Relaxed structures: HfSSe

Superlattices of HfSSe and ZrSSe were built with (0001) interfaces. Each has n planes of Hf and then n of Zr, and n was varied. Each stands free: its atoms and lattice relaxed, so the two kinds of layer share one in-plane lattice. The two pure crystals are given unstrained, in the same structure.

HfZrS2Se2 (P3m1), 1 + 1 superlattice, relaxed in PBE+D3(BJ) (VASP):
{"group": "P3m1", "cell": {"a": 3.672, "c": 11.809}, "sites": [["Hf", "1a", 0, 0, 0.9938], ["S", "1c", "2/3", "1/3", 0.3732], ["S", "1c", "2/3", "1/3", 0.8757], ["Se", "1b", "1/3", "2/3", 0.1314], ["Se", "1b", "1/3", "2/3", 0.633], ["Zr", "1a", 0, 0, 0.493]]}

HfZrS2Se2 (P3m1), 2 + 2 superlattice, relaxed in PBE+D3(BJ) (VASP):
{"group": "P3m1", "cell": {"a": 3.672, "c": 23.618}, "sites": [["Hf", "1a", 0, 0, 0.7467], ["Hf", "1a", 0, 0, 0.9971], ["S", "1c", "2/3", "1/3", 0.1868], ["S", "1c", "2/3", "1/3", 0.4364], ["S", "1c", "2/3", "1/3", 0.6876], ["S", "1c", "2/3", "1/3", 0.9381], ["Se", "1b", "1/3", "2/3", 0.0659], ["Se", "1b", "1/3", "2/3", 0.3167], ["Se", "1b", "1/3", "2/3", 0.5663], ["Se", "1b", "1/3", "2/3", 0.8155], ["Zr", "1a", 0, 0, 0.2467], ["Zr", "1a", 0, 0, 0.4963]]}
